Relaxed structures: Hf4S5Te3

In Hf4S5Te3, every Hf atom was replaced by Ge or Zr. Each began in the structure of Hf4S5Te3, and the atoms and the lattice relaxed within its symmetry.

Ge4S5Te3 (Pm), held on the lattice of Hf4S5Te3, relaxed in PBE+D3(BJ) (VASP):
{"group": "Pm", "cell": {"a": 6.392, "b": 3.703, "c": 12.506, "beta": 92.42}, "sites": [["Ge", "1a", 0.4512, 0, 0.0124], ["Ge", "1a", 0.5642, 0, 0.4995], ["Ge", "1b", 0.0251, 0.5, 0.4832], ["Ge", "1b", 0.9702, 0.5, 0.0166], ["S", "1a", 0.1331, 0, 0.1234], ["S", "1a", 0.8508, 0, 0.3811], ["S", "1b", 0.2738, 0.5, 0.9079], ["S", "1b", 0.6349, 0.5, 0.1202], ["S", "1b", 0.7395, 0.5, 0.6016], ["Te", "1a", 0.2216, 0, 0.6334], ["Te", "1a", 0.771, 0, 0.8685], ["Te", "1b", 0.3646, 0.5, 0.3521]]}
